Relaxed structures: ZrMoSn2S8

A uniaxial stress strained ZrMoSn2S8 along [100]. Positive strain is tensile. Indices refer to the conventional cell of the ordered crystal (C2/m). The atoms and the rest of the lattice relaxed, so that the only stress is the imposed one.

ZrMoSn2S8 (C2/m), -2.4% uniaxial strain along [100], relaxed in r2SCAN (VASP):
{"group": "C2/m", "cell": {"a": 12.317, "b": 7.495, "c": 7.126, "beta": 122.94}, "sites": [["Mo", "2c", 0, 0, 0.5], ["S", "4i", 0.2332, 0, 0.7304], ["S", "4i", 0.2483, 0, 0.2411], ["S", "8j", 0.0001, 0.2346, 0.2643], ["Sn", "4f", 0.25, 0.25, 0.5], ["Zr", "2a", 0, 0, 0]]}

ZrMoSn2S8 (C2/m), -2.4% uniaxial strain along [100], relaxed in PBEsol (GPAW):
{"group": "C2/m", "cell": {"a": 12.178, "b": 7.437, "c": 6.958, "beta": 122.79}, "sites": [["Mo", "2c", 0, 0, 0.5], ["S", "4i", 0.2335, 0, 0.7376], ["S", "4i", 0.2498, 0, 0.236], ["S", "8j", 0.0024, 0.2381, 0.7388], ["Sn", "4f", 0.25, 0.25, 0.5], ["Zr", "2a", 0, 0, 0]]}

ZrMoSn2S8 (C2/m), -1.2% uniaxial strain along [100], relaxed in r2SCAN (VASP):
{"group": "C2/m", "cell": {"a": 12.468, "b": 7.45, "c": 7.13, "beta": 123.03}, "sites": [["Mo", "2c", 0, 0, 0.5], ["S", "4i", 0.2312, 0, 0.7297], ["S", "4i", 0.2461, 0, 0.2388], ["S", "8j", 0.0018, 0.2358, 0.2656], ["Sn", "4f", 0.25, 0.25, 0.5], ["Zr", "2a", 0, 0, 0]]}

ZrMoSn2S8 (C2/m), -1.2% uniaxial strain along [100], relaxed in PBEsol (GPAW):
{"group": "C2/m", "cell": {"a": 12.327, "b": 7.388, "c": 6.963, "beta": 122.86}, "sites": [["Mo", "2c", 0, 0, 0.5], ["S", "4i", 0.2312, 0, 0.7368], ["S", "4i", 0.2473, 0, 0.2331], ["S", "8j", 0.0004, 0.2395, 0.7371], ["Sn", "4f", 0.25, 0.25, 0.5], ["Zr", "2a", 0, 0, 0]]}

ZrMoSn2S8 (C2/m), +1.2% uniaxial strain along [100], relaxed in r2SCAN (VASP):
{"group": "C2/m", "cell": {"a": 12.77, "b": 7.376, "c": 7.137, "beta": 123.27}, "sites": [["Mo", "2c", 0, 0, 0.5], ["S", "4i", 0.2275, 0, 0.7284], ["S", "4i", 0.2419, 0, 0.2347], ["S", "8j", 0.0047, 0.2379, 0.268], ["Sn", "4f", 0.25, 0.25, 0.5], ["Zr", "2a", 0, 0, 0]]}

ZrMoSn2S8 (C2/m), +1.2% uniaxial strain along [100], relaxed in PBEsol (GPAW):
{"group": "C2/m", "cell": {"a": 12.627, "b": 7.31, "c": 6.973, "beta": 123.07}, "sites": [["Mo", "2c", 0, 0, 0.5], ["S", "4i", 0.2271, 0, 0.7352], ["S", "4i", 0.2426, 0, 0.2283], ["S", "8j", 0.0031, 0.2416, 0.2658], ["Sn", "4f", 0.25, 0.25, 0.5], ["Zr", "2a", 0, 0, 0]]}

ZrMoSn2S8 (C2/m), +2.4% uniaxial strain along [100], relaxed in r2SCAN (VASP):
{"group": "C2/m", "cell": {"a": 12.922, "b": 7.346, "c": 7.14, "beta": 123.43}, "sites": [["Mo", "2c", 0, 0, 0.5], ["S", "4i", 0.2258, 0, 0.7278], ["S", "4i", 0.2399, 0, 0.2329], ["S", "8j", 0.006, 0.2387, 0.2691], ["Sn", "4f", 0.25, 0.25, 0.5], ["Zr", "2a", 0, 0, 0]]}

ZrMoSn2S8 (C2/m), +2.4% uniaxial strain along [100], relaxed in PBEsol (GPAW):
{"group": "C2/m", "cell": {"a": 12.761, "b": 7.276, "c": 6.977, "beta": 123.07}, "sites": [["Mo", "2c", 0, 0, 0.5], ["S", "4i", 0.2252, 0, 0.716], ["S", "4i", 0.2403, 0, 0.2549], ["S", "8j", 0.0047, 0.2426, 0.7422], ["Sn", "4e", 0.25, 0.25, 0], ["Zr", "2a", 0, 0, 0]]}

ZrMoSn2S8 (C2/m), +2.4% uniaxial strain along [100], other dimensions held, relaxed in r2SCAN (VASP):
{"group": "C2/m", "cell": {"a": 12.922, "b": 7.411, "c": 7.183, "beta": 123.75}, "sites": [["Mo", "2c", 0, 0, 0.5], ["S", "4i", 0.2265, 0, 0.7265], ["S", "4i", 0.2405, 0, 0.2357], ["S", "8j", 0.0053, 0.236, 0.2685], ["Sn", "4f", 0.25, 0.25, 0.5], ["Zr", "2a", 0, 0, 0]]}

ZrMoSn2S8 (C2/m), +2.4% uniaxial strain along [100], other dimensions held, relaxed in PBEsol (GPAW):
{"group": "C2/m", "cell": {"a": 12.726, "b": 7.347, "c": 7.018, "beta": 123.22}, "sites": [["Mo", "2c", 0, 0, 0.5], ["S", "4i", 0.2262, 0, 0.7192], ["S", "4i", 0.2411, 0, 0.253], ["S", "8j", 0.0037, 0.2395, 0.741], ["Sn", "4e", 0.25, 0.25, 0], ["Zr", "2a", 0, 0, 0]]}
